Relaxed structures: ZnO

The outermost plane of Zn on both faces of a (110) film of ZnO was replaced by Mg, Ni or Cd. The film has 12 atoms in its cell. They relaxed, at the in-plane lattice that an earlier step gave it.

A (110) film of ZnO, about 10 Å thick, relaxed in PBE (VASP):
12
Lattice="4.6288 0 0 0 3.2731 0 0 0 21.166" pbc="T T F"
O 1.222 0 6.485
Zn 2.11 1.637 6.735
Zn 0.023 0 8.071
O 3.516 1.637 8.13
O 1.192 0 9.748
Zn 2.351 1.637 9.794
Zn 0.036 0 11.372
O 3.507 1.637 11.418
O 1.201 0 13.036
Zn 2.338 1.637 13.095
Zn 4.425 0 14.431
O 3.537 1.637 14.681

A (110) film of ZnO, about 10 Å thick, with Mg for the outermost Zn, relaxed in PBE (VASP):
12
Lattice="4.6288 0 0 0 3.2731 0 0 0 21.1954" pbc="T T F"
O 1.222 0 6.522
Mg 2.132 1.637 6.724
Zn 0.019 0 8.084
O 3.495 1.637 8.129
O 1.19 0 9.763
Zn 2.357 1.637 9.807
Zn 0.042 0 11.388
O 3.505 1.637 11.432
O 1.181 0 13.066
Zn 2.334 1.637 13.111
Mg 4.446 0 14.471
O 3.536 1.637 14.674

A (110) film of ZnO, about 10 Å thick, with Ni for the outermost Zn, spin-polarized, relaxed in PBE (VASP):
12
Lattice="4.6288 0 0 0 3.2731 0 0 0 21.1954" pbc="T T F"
O 1.357 0 6.614
Ni 2.096 1.637 6.768
Zn 0.007 0 8.116
O 3.495 1.637 8.131
O 1.151 0 9.784
Zn 2.309 1.637 9.779
Zn 4.623 0 11.416
O 3.466 1.637 11.411
O 1.181 0 13.065
Zn 2.322 1.637 13.079
Ni 4.41 0 14.428
O 3.672 1.637 14.581

A (110) film of ZnO, about 10 Å thick, with Cd for the outermost Zn, relaxed in PBE (VASP):
12
Lattice="4.6288 0 0 0 3.2731 0 0 0 21.1954" pbc="T T F"
O 0.897 0 6.29
Cd 2.254 1.637 6.449
Zn 0.08 0 8.086
O 3.569 1.637 8.206
O 1.231 0 9.748
Zn 2.383 1.637 9.819
Zn 0.069 0 11.377
O 3.546 1.637 11.447
O 1.254 0 12.989
Zn 2.395 1.637 13.11
Cd 4.569 0 14.746
O 3.211 1.637 14.906
